Relaxed structures: V3Pt

In V3Pt, one Pt atom in 8 was replaced by Ga or Pb. All runs used one cell of 32 atoms, in which the atoms and the lattice relaxed.

V3Pt (Pm-3n), relaxed in HSEsol:
{"group": "Pm-3n", "cell": {"a": 4.727}, "sites": [["Pt", "2a", 0, 0, 0], ["V", "6d", 0, 0.25, 0.5]]}

Ga substituting for Pt in V3Pt (Pm-3n), 1 in 8, relaxed in r2SCAN:
{"group": "Im-3", "cell": {"a": 9.557}, "sites": [["Ga", "2a", 0, 0, 0], ["Pt", "6b", 0, 0, 0.5], ["Pt", "8c", 0.25, 0.25, 0.25], ["V", "24g", 0, 0.1274, 0.245], ["V", "24g", 0, 0.3773, 0.2511]]}

Ga substituting for Pt in V3Pt (Pm-3n), 1 in 8, relaxed in PBEsol:
{"group": "Im-3", "cell": {"a": 9.499}, "sites": [["Ga", "2a", 0, 0, 0], ["Pt", "6b", 0, 0, 0.5], ["Pt", "8c", 0.25, 0.25, 0.25], ["V", "24g", 0, 0.1273, 0.2459], ["V", "24g", 0, 0.3764, 0.251]]}

Ga substituting for Pt in V3Pt (Pm-3n), 1 in 8, relaxed in r2SCAN+rVV10:
{"group": "Im-3", "cell": {"a": 9.531}, "sites": [["Ga", "2a", 0, 0, 0], ["Pt", "6b", 0, 0, 0.5], ["Pt", "8c", 0.25, 0.25, 0.25], ["V", "24g", 0, 0.1274, 0.2451], ["V", "24g", 0, 0.3772, 0.251]]}

Ga substituting for Pt in V3Pt (Pm-3n), 1 in 8, relaxed in HSE06:
{"group": "Im-3", "cell": {"a": 9.514}, "sites": [["Ga", "2a", 0, 0, 0], ["Pt", "6b", 0, 0, 0.5], ["Pt", "8c", 0.25, 0.25, 0.25], ["V", "24g", 0, 0.1279, 0.2417], ["V", "24g", 0, 0.3794, 0.2509]]}

Ga substituting for Pt in V3Pt (Pm-3n), 1 in 8, relaxed in HSEsol:
{"group": "Im-3", "cell": {"a": 9.443}, "sites": [["Ga", "2a", 0, 0, 0], ["Pt", "6b", 0, 0, 0.5], ["Pt", "8c", 0.25, 0.25, 0.25], ["V", "24g", 0, 0.1279, 0.2421], ["V", "24g", 0, 0.3792, 0.2508]]}

Pb substituting for Pt in V3Pt (Pm-3n), 1 in 8, relaxed in r2SCAN:
{"group": "Im-3", "cell": {"a": 9.62}, "sites": [["Pb", "2a", 0, 0, 0], ["Pt", "6b", 0, 0, 0.5], ["Pt", "8c", 0.25, 0.25, 0.25], ["V", "24g", 0, 0.131, 0.2555], ["V", "24g", 0, 0.3772, 0.2512]]}

Pb substituting for Pt in V3Pt (Pm-3n), 1 in 8, relaxed in PBEsol:
{"group": "Im-3", "cell": {"a": 9.561}, "sites": [["Pb", "2a", 0, 0, 0], ["Pt", "6b", 0, 0, 0.5], ["Pt", "8c", 0.25, 0.25, 0.25], ["V", "24g", 0, 0.1308, 0.2562], ["V", "24g", 0, 0.3765, 0.2509]]}

Pb substituting for Pt in V3Pt (Pm-3n), 1 in 8, relaxed in r2SCAN+rVV10:
{"group": "Im-3", "cell": {"a": 9.593}, "sites": [["Pb", "2a", 0, 0, 0], ["Pt", "6b", 0, 0, 0.5], ["Pt", "8c", 0.25, 0.25, 0.25], ["V", "24g", 0, 0.1309, 0.2554], ["V", "24g", 0, 0.3771, 0.2511]]}

Pb substituting for Pt in V3Pt (Pm-3n), 1 in 8, relaxed in HSE06:
{"group": "Im-3", "cell": {"a": 9.579}, "sites": [["Pb", "2a", 0, 0, 0], ["Pt", "6b", 0, 0, 0.5], ["Pt", "8c", 0.25, 0.25, 0.25], ["V", "24g", 0, 0.132, 0.2543], ["V", "24g", 0, 0.3783, 0.2522]]}

Pb substituting for Pt in V3Pt (Pm-3n), 1 in 8, relaxed in HSEsol:
{"group": "Im-3", "cell": {"a": 9.504}, "sites": [["Pb", "2a", 0, 0, 0], ["Pt", "6b", 0, 0, 0.5], ["Pt", "8c", 0.25, 0.25, 0.25], ["V", "24g", 0, 0.1318, 0.2537], ["V", "24g", 0, 0.3785, 0.2522]]}
